Relaxed structures: C2H6Cd

In C2H6Cd, every Cd atom was replaced by Mg or Cu. Each began in the structure of C2H6Cd, and the atoms and the lattice relaxed within its symmetry.

C2H6Cd (P21/c), relaxed in r2SCAN+D3(BJ):
{"group": "P2_1/c", "cell": {"a": 3.823, "b": 7.099, "c": 7.549, "beta": 116.91}, "sites": [["C", "4e", 0.3265, 0.6991, 0.7255], ["Cd", "2a", 0, 0, 0], ["H", "4e", 0.1859, 0.6629, 0.1857], ["H", "4e", 0.3486, 0.6546, 0.8685], ["H", "4e", 0.3784, 0.2098, 0.762]]}
